Relaxed structures: YSc3InN5

A uniaxial stress strained YSc3InN5 along [010]. Positive strain is tensile. Indices refer to the conventional cell of the ordered crystal (Cm). The atoms and the rest of the lattice relaxed, so that the only stress is the imposed one.

YSc3InN5 (Cm), +1.2% uniaxial strain along [010], relaxed in LDA (VASP):
{"group": "Cm", "cell": {"a": 10.579, "b": 3.268, "c": 7.882, "beta": 119.05}, "sites": [["In", "2a", 0.4029, 0, 0.6036], ["N", "2a", 0.1054, 0.5, 0.9091], ["N", "2a", 0.1978, 0, 0.2826], ["N", "2a", 0.2998, 0.5, 0.7155], ["N", "2a", 0.3954, 0, 0.0914], ["N", "2a", 0.4987, 0.5, 0.5015], ["Sc", "2a", 0.2039, 0, 0.8079], ["Sc", "2a", 0.2957, 0.5, 0.191], ["Sc", "2a", 0.4998, 0.5, 0.9968], ["Y", "2a", 0.1007, 0.5, 0.4007]]}

YSc3InN5 (Cm), +2.4% uniaxial strain along [010], relaxed in LDA (VASP):
{"group": "Cm", "cell": {"a": 10.559, "b": 3.307, "c": 7.864, "beta": 119.16}, "sites": [["In", "2a", 0.4029, 0, 0.6032], ["N", "2a", 0.1049, 0.5, 0.909], ["N", "2a", 0.198, 0, 0.2833], ["N", "2a", 0.2997, 0.5, 0.7161], ["N", "2a", 0.3951, 0, 0.0914], ["N", "2a", 0.499, 0.5, 0.5012], ["Sc", "2a", 0.204, 0, 0.8075], ["Sc", "2a", 0.2958, 0.5, 0.1908], ["Sc", "2a", 0.5, 0.5, 0.9967], ["Y", "2a", 0.1006, 0.5, 0.4006]]}

YSc3InN5 (Cm), +3.6% uniaxial strain along [010], relaxed in LDA (VASP):
{"group": "Cm", "cell": {"a": 10.541, "b": 3.345, "c": 7.848, "beta": 119.28}, "sites": [["In", "2a", 0.403, 0, 0.6029], ["N", "2a", 0.1044, 0.5, 0.909], ["N", "2a", 0.1982, 0, 0.2841], ["N", "2a", 0.2995, 0.5, 0.7168], ["N", "2a", 0.3947, 0, 0.0914], ["N", "2a", 0.4992, 0.5, 0.5008], ["Sc", "2a", 0.0001, 0, 0.9967], ["Sc", "2a", 0.2043, 0, 0.8071], ["Sc", "2a", 0.2959, 0.5, 0.1907], ["Y", "2a", 0.1007, 0.5, 0.4006]]}

YSc3InN5 (Cm), +3.6% uniaxial strain along [010], other dimensions held, relaxed in LDA (VASP):
{"group": "Cm", "cell": {"a": 10.599, "b": 3.345, "c": 7.899, "beta": 118.97}, "sites": [["In", "2a", 0.4035, 0, 0.6034], ["N", "2a", 0.1051, 0.5, 0.9094], ["N", "2a", 0.1973, 0, 0.283], ["N", "2a", 0.2998, 0.5, 0.7163], ["N", "2a", 0.3948, 0, 0.0911], ["N", "2a", 0.4991, 0.5, 0.5012], ["Sc", "2a", 0.0001, 0, 0.9968], ["Sc", "2a", 0.2051, 0, 0.8081], ["Sc", "2a", 0.295, 0.5, 0.1901], ["Y", "2a", 0.1003, 0.5, 0.4006]]}
